Relaxed structures: Si3CO8

Hydrostatic pressure was applied to Si3CO8. The atoms and the lattice relaxed at each pressure.

Si3CO8 (C2/m), at 4 GPa, relaxed in PBE (Quantum ESPRESSO):
{"group": "C2/m", "cell": {"a": 8.635, "b": 5.112, "c": 4.239, "beta": 92.05}, "sites": [["C", "2d", 0, 0.5, 0.5], ["O", "4i", 0.1479, 0, 0.1928], ["O", "4i", 0.1761, 0.5, 0.2032], ["O", "8j", 0.0853, 0.2763, 0.6874], ["Si", "2c", 0, 0, 0.5], ["Si", "4e", 0.25, 0.25, 0]]}

Si3CO8 (C2/m), at 8 GPa, relaxed in PBE (Quantum ESPRESSO):
{"group": "C2/m", "cell": {"a": 8.524, "b": 5.114, "c": 4.193, "beta": 91.76}, "sites": [["C", "2d", 0, 0.5, 0.5], ["O", "4i", 0.1478, 0, 0.1925], ["O", "4i", 0.1732, 0.5, 0.2062], ["O", "8j", 0.0863, 0.275, 0.689], ["Si", "2c", 0, 0, 0.5], ["Si", "4e", 0.25, 0.25, 0]]}

Si3CO8 (C2/m), at 12 GPa, relaxed in PBE (Quantum ESPRESSO):
{"group": "C2/m", "cell": {"a": 8.419, "b": 5.117, "c": 4.154, "beta": 91.41}, "sites": [["C", "2d", 0, 0.5, 0.5], ["O", "4i", 0.1478, 0, 0.1916], ["O", "4i", 0.1698, 0.5, 0.2086], ["O", "8j", 0.0875, 0.2733, 0.69], ["Si", "2c", 0, 0, 0.5], ["Si", "4e", 0.25, 0.25, 0]]}
